Magnetic moments of Dy2CoGeSi3 (Cmcm)

The starting structure is that of Hf2CuSi4 (Cmcm), with Hf replaced by Dy, Cu replaced by Co, and the Si on one of its sites replaced by Ge.

Method
VASP relaxed the atoms and the lattice in PBE, with PBE PAW potentials (Si, Co, Ge_d, Dy_3), a 520 eV cutoff, Gaussian smearing of 0.1 eV and 7×7×7 k-points along the computed cell's own vectors. The spins are collinear and spin–orbit coupling is left out, so no moment has an orbital part. An atom's moment is the part within a sphere round it, so the atoms' moments needn't add up to the cell's.

Computing times, on virtual CPUs of a shared Intel Xeon server
Method | k-points | Work | Runs | Total CPU time
PBE (VASP) | 7×7×7 | 1 cell of 14 atoms, relaxed | 6 | 8.6 h
A total includes any relaxation, mostly from another method's geometry, and further runs for band edges, spin states, other properties or references, whose cells and meshes can differ.

The 4f electrons of Dy are frozen in the core, as in Dy³⁺, so no computed moment includes theirs. By Hund's rules the free ion has 10 μB, from spin and orbit together, and a crystal's field can lower that. The PBE formation energy is against the pure elements, each relaxed by the same method, and has no fitted corrections. In a test on known compounds, such values lay typically 0.05 eV per atom from measured enthalpies, and over 0.18 in one case of ten. It doesn't show whether the crystal is stable against other compounds.

Structure
The crystal is orthorhombic (Cmcm). Its 14-atom cell in JSON:
{"lattice_angstrom": [[0.0, 0.0, -3.8189], [-3.8611, 0.0, 0.0], [-1.9306, 17.9055, 0.0]], "species": ["Si", "Si", "Si", "Si", "Si", "Si", "Co", "Co", "Ge", "Ge", "Dy", "Dy", "Dy", "Dy"], "fractional": [[0.75, 0.5197, 0.9607], [0.25, 0.4803, 0.0393], [0.75, 0.385, 0.2299], [0.25, 0.615, 0.7701], [0.75, 0.7838, 0.4324], [0.25, 0.2162, 0.5676], [0.75, 0.2502, 0.4995], [0.25, 0.7498, 0.5005], [0.75, 0.116, 0.7679], [0.25, 0.884, 0.2321], [0.75, 0.9513, 0.0974], [0.25, 0.0487, 0.9026], [0.75, 0.6822, 0.6357], [0.25, 0.3178, 0.3643]]}

Spin moments in μB, without the 4f electrons of Dy, in the same order of atoms:
PBE: 0.00 0.00 0.00 0.00 0.00 0.00 0.00 0.00 0.00 0.00 0.00 0.00 0.00 0.00

Results
Property | Method and value
Net spin moment of the 14-atom cell, without the 4f electrons of Dy | PBE gives 0.00 μB
Formation energy | PBE gives −0.567 eV/atom
Volume | PBE gives 18.86 Å³ per atom

In PBE the state given has no atom with a moment of 0.1 μB or more, and no gap or one of under 0.1 eV. Its spins started with sizes of 2.5 μB on Co. The crystal was first relaxed from a start with parallel spins, and two other patterns of signs were then tried at that geometry. Both ended with much the same moments as the first. An order that wasn't tried may lie lower. The relaxation kept the symmetry of the atoms and their starting spins. Any distortions of under 0.02 Å were then averaged out.